Relaxed structures: LiZn2Al2

In LiZn2Al2, every Zn atom was replaced by Ag, Cd or Hg. Each began in the structure of LiZn2Al2, and the atoms and the lattice relaxed within its symmetry.

LiCd2Al2 (P4/nmm), held on the lattice of LiZn2Al2, relaxed in PBEsol (VASP):
{"group": "P4/nmm", "origin": 2, "cell": {"a": 3.787, "c": 12.09}, "sites": [["Al", "2a", 0.25, 0.75, 0], ["Al", "2c", 0.25, 0.25, 0.6525], ["Cd", "2b", 0.25, 0.75, 0.5], ["Cd", "2c", 0.25, 0.25, 0.8503], ["Li", "2c", 0.25, 0.25, 0.2429]]}
